Crystal record: Ti3Ir2AgGaAl2 (Amm2)

Ti3Ir2AgGaAl2 was modelled from Ti3Ir2CuGaAl2 (Amm2) by replacing Cu by Ag.

Structure relaxed by r2SCAN in our DFT code. Relaxed separately: the hybrid HSE06 (our DFT code), PBEsol (our DFT code) and the machine-learned potential SevenNet-l3i5.

Computing times, on virtual CPUs of a shared AMD EPYC server
Method | k-points | One run
r2SCAN (our DFT code) | 11×5×5 | 86 s on 1 CPU
r2SCAN (VASP) | 11×5×5 | not given
PBEsol (our DFT code) | 11×5×5 | 55 s on 1 CPU
r2SCAN+D3(BJ)-ATM (our DFT code) | 11×5×5 | 48 s on 1 CPU
HSE06 (our DFT code) | 10×5×5 | 68 s on 6 CPUs
SevenNet-l3i5 | n/a | under 1 s on 1 CPU
One run is the wall time to compute the 9-atom cell from scratch, at fixed geometry with those k-points, plus any analysis of its bands, orbitals and charges, which differs between methods.

HSE06 tends to make a metal's bands too wide and its moments too large, so a GGA is often nearer to measurement. The density of states is a broadened average over interpolated bands, and can be 20% or more from the value at the Fermi level itself.

The crystal is orthorhombic (Amm2). Its primitive cell in extended XYZ format, in Å:
9
Lattice="2.9874 0 0 0 6.3359 3.6688 0 -6.3359 3.6688" pbc="T T T"
Al 1.494 1.834 5.57
Al 1.494 -1.834 5.57
Ti 0 0 0.011
Ti 0 2.442 3.053
Ti 0 -2.442 3.053
Ag 0 0 4.483
Ga 1.494 0 2.323
Ir 1.494 -4.184 4.476
Ir 1.494 4.184 4.476

Formation energy (eV/atom): r2SCAN gives −0.662, HSE06 gives −0.706, PBEsol gives −0.624, SevenNet-l3i5 gives −0.613
Volume per atom (Å³): r2SCAN gives 15.43, HSE06 gives 15.34, PBEsol gives 15.19, SevenNet-l3i5 gives 15.83
Bulk modulus (GPa): PBEsol gives 173, SevenNet-l3i5 gives 128
Density of states at E_F (states/eV per atom): r2SCAN gives 0.46, HSE06 gives 0.19, PBEsol gives 0.49
Shear modulus (GPa): PBEsol gives 85, SevenNet-l3i5 gives 34
Debye temperature from elasticity (K): PBEsol gives 408, SevenNet-l3i5 gives 263

It has no band gap in r2SCAN, and the states at the Fermi level are mainly Ti d. It has none in HSE06 either.

At 0 K, PBEsol finds no imaginary vibration in a supercell of 144 atoms, though SevenNet-l3i5 finds it unstable, with imaginary vibration in a supercell of 36 atoms (down to 54i cm⁻¹).